Relaxed structures: ZrIrAs

Films of ZrIrAs with (10-10) faces were cut to different thicknesses. Each has the bulk's composition, and bare surfaces. Indices refer to the conventional cell of the ordered crystal (P-62m). The in-plane lattice was held at the bulk's, and all atoms relaxed.

The (10-10) surface of ZrIrAs (P-62m), 5.7 Å film, relaxed in PBEsol:
9
Lattice="6.5585 0 0 0 3.9595 0 0 0 17.6878" pbc="T T F"
Zr 4.558 3.807 6.732
As 0.129 1.963 6.796
Ir 2.629 2.169 7.396
As 2.959 0.193 8.844
Ir 4.974 1.836 8.844
Zr 0.39 3.87 8.844
Ir 2.629 2.169 10.292
As 0.129 1.963 10.892
Zr 4.558 3.807 10.956

The (10-10) surface of ZrIrAs (P-62m), 11.4 Å film, relaxed in PBEsol:
18
Lattice="6.5585 0 0 0 3.9595 0 0 0 23.3665" pbc="T T F"
Zr 4.32 0 6.664
As 0.064 1.98 6.768
Ir 2.629 1.981 7.427
Zr 0.513 0 8.707
Ir 4.962 1.979 8.8
As 3.176 0 9.006
Ir 2.528 1.98 10.36
As 0.074 1.98 10.667
Zr 4.689 0 11.199
Zr 1.409 0 12.167
As 3.353 1.98 12.7
Ir 5.808 1.98 13.006
As 6.455 0 14.36
Ir 1.683 1.979 14.567
Zr 3.792 0 14.66
Ir 5.908 1.981 15.939
As 3.344 1.98 16.598
Zr 1.04 0 16.702

The (10-10) surface of ZrIrAs (P-62m), 17.0 Å film, relaxed in PBEsol:
27
Lattice="6.5585 0 0 0 3.9595 0 0 0 29.0451" pbc="T T F"
Zr 4.314 0 6.653
As 0.058 1.98 6.769
Ir 2.627 1.982 7.412
Zr 0.487 0 8.713
Ir 4.955 1.978 8.806
As 3.154 0 8.987
Ir 2.508 1.98 10.31
As 0.059 1.98 10.689
Zr 4.683 0 11.196
Zr 1.365 0 12.183
As 3.308 1.98 12.653
Ir 5.764 1.979 13.022
As 0.019 0 14.523
Zr 3.894 0 14.523
Ir 1.663 1.98 14.523
Ir 5.764 1.979 16.023
As 3.308 1.98 16.392
Zr 1.365 0 16.862
Zr 4.683 0 17.849
As 0.059 1.98 18.356
Ir 2.508 1.98 18.735
As 3.154 0 20.058
Ir 4.955 1.978 20.239
Zr 0.487 0 20.333
Ir 2.627 1.982 21.633
As 0.058 1.98 22.276
Zr 4.314 0 22.392

The (10-10) surface of ZrIrAs (P-62m), 22.7 Å film, relaxed in PBEsol:
36
Lattice="6.5585 0 0 0 3.9595 0 0 0 34.7238" pbc="T T F"
Zr 4.306 0 6.655
As 0.049 1.98 6.771
Ir 2.618 1.981 7.415
Zr 0.481 0 8.714
Ir 4.947 1.978 8.807
As 3.15 0 8.992
Ir 2.499 1.98 10.31
As 0.051 1.98 10.692
Zr 4.678 0 11.198
Zr 1.363 0 12.185
As 3.298 1.98 12.654
Ir 5.755 1.979 13.032
As 0.02 0 14.511
Zr 3.882 0 14.524
Ir 1.676 1.98 14.538
Ir 5.745 1.98 15.951
As 3.301 1.98 16.422
Zr 1.373 0 16.868
Zr 4.652 0 17.855
As 0.022 1.98 18.302
Ir 2.465 1.98 18.772
Zr 0.603 0 20.2
As 3.299 0 20.213
Ir 4.955 1.98 20.186
Ir 2.476 1.979 21.691
As 0.019 1.98 22.07
Zr 4.642 0 22.539
Zr 1.399 0 23.526
As 3.33 1.98 24.032
Ir 5.778 1.98 24.413
As 6.429 0 25.732
Ir 1.667 1.978 25.917
Zr 3.76 0 26.01
Ir 5.897 1.981 27.309
As 3.328 1.98 27.953
Zr 1.027 0 28.069
